Relaxed structures: In5AlP4As2

In In5AlP4As2, one In atom in 15 (site 5 of 5) was replaced by Sn or Pb. All runs used one cell of 36 atoms, in which the atoms and the lattice relaxed.

In5AlP4As2 (Cm), relaxed in PBE:
{"group": "Cm", "cell": {"a": 15.587, "b": 4.203, "c": 10.032, "beta": 105.6}, "sites": [["Al", "2a", 0.2754, 0, 0.0601], ["As", "2a", 0.2636, 0.5, 0.9192], ["As", "2a", 0.4257, 0, 0.2262], ["In", "2a", 0.0599, 0.5, 0.1057], ["In", "2a", 0.1106, 0.5, 0.7196], ["In", "2a", 0.2225, 0, 0.4423], ["In", "2a", 0.3886, 0.5, 0.7816], ["In", "2a", 0.4427, 0.5, 0.3913], ["P", "2a", 0.0973, 0, 0.5667], ["P", "2a", 0.159, 0, 0.1758], ["P", "2a", 0.3187, 0.5, 0.5176], ["P", "2a", 0.486, 0, 0.8439]]}

Sn substituting for In (site 5 of 5) in In5AlP4As2 (Cm), 1 in 15, relaxed in PBE:
36
Lattice="-7.801 6.3412 -0.0145 7.801 6.3412 0.0145 2.685 0 -9.6811" pbc="T T T"
Al 6.828 4.215 -9.098
Al -0.983 6.341 -9.134
Al 6.828 8.467 -9.098
In 3.331 2.083 -8.659
In 3.331 10.599 -8.659
Sn 3.361 6.341 -8.649
P 4.698 4.18 -7.965
P -3.091 6.341 -7.982
P 4.698 8.503 -7.965
As 0.91 2.11 -7.496
As 0.894 6.341 -7.49
As 0.91 10.573 -7.496
In 0.748 4.21 -5.894
In 8.536 6.341 -5.882
In 0.748 8.472 -5.894
In 4.977 4.222 -5.375
In -2.829 6.341 -5.404
In 4.977 8.461 -5.375
P -1.531 4.236 -4.672
P 6.258 6.341 -4.66
P -1.531 8.447 -4.672
P 2.679 4.229 -4.186
P -5.124 6.341 -4.212
P 2.679 8.453 -4.186
In 2.478 2.109 -2.721
In 2.496 6.341 -2.712
In 2.478 10.573 -2.721
In -1.153 4.208 -2.118
In 6.642 6.341 -2.102
In -1.153 8.474 -2.118
P 0.199 2.106 -1.511
P 0.189 6.341 -1.521
P 0.199 10.576 -1.511
As -3.476 4.227 -0.799
As 4.322 6.341 -0.76
As -3.476 8.455 -0.799

Pb substituting for In (site 5 of 5) in In5AlP4As2 (Cm), 1 in 15, relaxed in PBE:
36
Lattice="-7.8331 6.3391 -0.004 7.8331 6.3391 0.004 2.7092 0 -9.7033" pbc="T T T"
Al 6.891 4.202 -9.127
Al -1.005 6.339 -9.146
Al 6.891 8.476 -9.127
In 3.354 2.083 -8.683
Pb 3.368 6.339 -8.651
In 3.354 10.595 -8.683
P 4.791 4.109 -7.968
P -3.111 6.339 -7.993
P 4.791 8.569 -7.968
As 0.94 2.112 -7.509
As 0.811 6.339 -7.458
As 0.94 10.566 -7.509
In 0.741 4.201 -5.889
In 8.581 6.339 -5.905
In 0.741 8.477 -5.889
In 5.004 4.217 -5.388
In -2.835 6.339 -5.41
In 5.004 8.461 -5.388
P -1.538 4.229 -4.673
P 6.296 6.339 -4.681
P -1.538 8.449 -4.673
P 2.7 4.224 -4.208
P -5.138 6.339 -4.214
P 2.7 8.454 -4.208
In 2.488 2.111 -2.729
In 2.515 6.339 -2.737
In 2.488 10.568 -2.729
In -1.16 4.211 -2.125
In 6.671 6.339 -2.116
In -1.16 8.467 -2.125
P 0.193 6.339 -1.606
P 0.202 2.109 -1.517
P 0.202 10.569 -1.517
As -3.483 4.234 -0.804
As 4.341 6.339 -0.77
As -3.483 8.445 -0.804
